Relaxed structures: Sr2TiRuO6

Biaxial strain was applied to Sr2TiRuO6 in the (001) plane. Positive strain is tensile. The atoms and the rest of the lattice relaxed, so that the only stress is the imposed one.

Sr2TiRuO6 (I4/m), +0.8% biaxial strain in the (001) plane, spin-polarized, relaxed in PBE (VASP):
{"group": "I4/m", "cell": {"a": 5.617, "c": 7.875}, "sites": [["O", "4e", 0, 0, 0.2517], ["O", "8h", 0.2312, 0.7335, 0.5], ["Ru", "2a", 0, 0, 0], ["Sr", "4d", 0, 0.5, 0.25], ["Ti", "2b", 0, 0, 0.5]]}

Sr2TiRuO6 (I4/m), +1.6% biaxial strain in the (001) plane, spin-polarized, relaxed in PBE (VASP):
{"group": "I4/m", "cell": {"a": 5.662, "c": 7.833}, "sites": [["O", "4e", 0, 0, 0.252], ["O", "8h", 0.2353, 0.7371, 0.5], ["Ru", "2a", 0, 0, 0], ["Sr", "4d", 0, 0.5, 0.25], ["Ti", "2b", 0, 0, 0.5]]}

Sr2TiRuO6 (I4/m), +2.4% biaxial strain in the (001) plane, spin-polarized, relaxed in PBE (VASP):
{"group": "I4/m", "cell": {"a": 5.707, "c": 7.794}, "sites": [["O", "4e", 0, 0, 0.2524], ["O", "8h", 0.2433, 0.7445, 0.5], ["Ru", "2a", 0, 0, 0], ["Sr", "4d", 0, 0.5, 0.25], ["Ti", "2b", 0, 0, 0.5]]}

Sr2TiRuO6 (I4/m), +2.4% biaxial strain in the (001) plane, other dimensions held, spin-polarized, relaxed in PBE (VASP):
{"group": "I4/m", "cell": {"a": 5.707, "c": 7.921}, "sites": [["O", "4e", 0, 0, 0.2519], ["O", "8h", 0.2369, 0.7387, 0.5], ["Ru", "2a", 0, 0, 0], ["Sr", "4d", 0, 0.5, 0.25], ["Ti", "2b", 0, 0, 0.5]]}
